Crystal record: MnIrCoGe (F-43m)

MnIrCoGe was modelled from MnRhCoGe (F-43m) by replacing Rh by Ir.

How was it computed?
The geometry is from r2SCAN (our DFT code, 500 eV cutoff) under symmetry constraints. Values from the hybrid HSE06 (our DFT code), PBEsol (our DFT code) and the machine-learned potential MACE-MPA-0 follow a separate relaxation.

Computing times, on virtual CPUs of a shared AMD EPYC server
Method | k-points | One run
r2SCAN (our DFT code) | 10×10×10 | 53 s on 1 CPU
PBEsol (our DFT code) | 10×10×10 | 28 s on 1 CPU
r2SCAN+SOC (VASP) | 10×10×10 | not given
r2SCAN (our DFT code, second run) | 10×10×10 | 26 s on 1 CPU
r2SCAN-L (VASP) | 10×10×10 | not given
HSE06 (our DFT code) | 8×8×8 | 37 s on 6 CPUs
RPA@PBEsol (VASP) | n/a | not given
MACE-MPA-0 | n/a | under 1 s on 1 CPU
PBEsol+DMFT (w2dynamics) | 18×18×18 | not given
One run is the wall time to compute the 4-atom cell from scratch, at fixed geometry with those k-points, plus any analysis of its bands, orbitals and charges, which differs between methods. The RPA's time for a cell covers about twenty starts of its program, on the primitive cell and several k-meshes, which count as one run. DMFT's k-points and times are for primitive cells, which can have fewer atoms, and one run covers its bands and all the iterations of its loop.

The formation energy's elemental references include antiferromagnetic fcc Mn. The Fermi velocity is from interpolated bands, which at times puts it 10 to 20% too low. HSE06 tends to make a metal's bands too wide and its moments too large, so a GGA is often nearer to measurement. The density of states is a broadened average over interpolated bands, and can be 20% or more from the value at the Fermi level itself. Bulk MnIrCoGe was computed with parallel spins. At its relaxed geometry under PBEsol, one antiparallel start ends about 140 meV per magnetic atom higher, and no other order was tried.

Where are the atoms?
The crystal is cubic (F-43m). Its primitive cell in extended XYZ format, in Å:
4
Lattice="0 0 -4.1887 0 3.6275 -2.0943 3.4201 1.2092 -2.0943" pbc="T T T"
Mn 0 0 0
Co 2.565 3.628 -6.283
Ge 1.71 2.418 -4.189
Ir 0.855 1.209 -2.094

What does the calculation predict?
Property | r2SCAN | HSE06 | PBEsol | MACE-MPA-0
Formation energy (eV/atom) | −0.363 | −0.473 | −0.212 | −0.235
Spin moment per atom (μB) | 1.25 | 1.29 | 1.25 | n/a
Volume per atom (Å³) | 12.99 | 13.25 | 12.71 | 13.20
Bulk modulus (GPa) | 215 | 182 | 235 | 221
Density of states at E_F (states/eV per atom) | 0.25 | 0.24 | 0.26 | n/a
Shear modulus (GPa) | 79 | n/a | 75 | 47
Debye temperature from elasticity (K) | 364 | n/a | 354 | 284
Highest phonon at Γ (cm⁻¹) | n/a | 261 | 251 | 230
Mean Fermi velocity (10⁵ m/s) | 6.3 | n/a | 5.8 | n/a

It has no band gap in r2SCAN. It has none in HSE06 either. Dynamical mean-field theory (PBEsol+DMFT in w2dynamics; U = 7.3 eV and J = 0.88 eV on Co d; U = 6 eV and J = 0.76 eV on Mn d) describes the paramagnet at 600 K. Such results depend on U and J. The paramagnet is a bad metal, in which d electrons of Mn scatter too strongly to form quasiparticles, so it has no mass enhancement. It has unscreened d moments of up to 3.6 μB.

What is known of its stability?
At 0 K, PBEsol finds no imaginary vibration at the zone centre. The RPA's numerical error is about 5 meV per atom in a crystal with a clear gap and 15 in one without (40 in a magnetic metal), or at times three times that, so it doesn't resolve smaller differences. Its formation energies count from magnetic elements whose own energies can be 0.1 to 0.2 eV per atom off. In RPA@PBEsol (VASP), at the r2SCAN geometry and so with some strain energy, this crystal's formation energy from the elements is −0.287 eV/atom.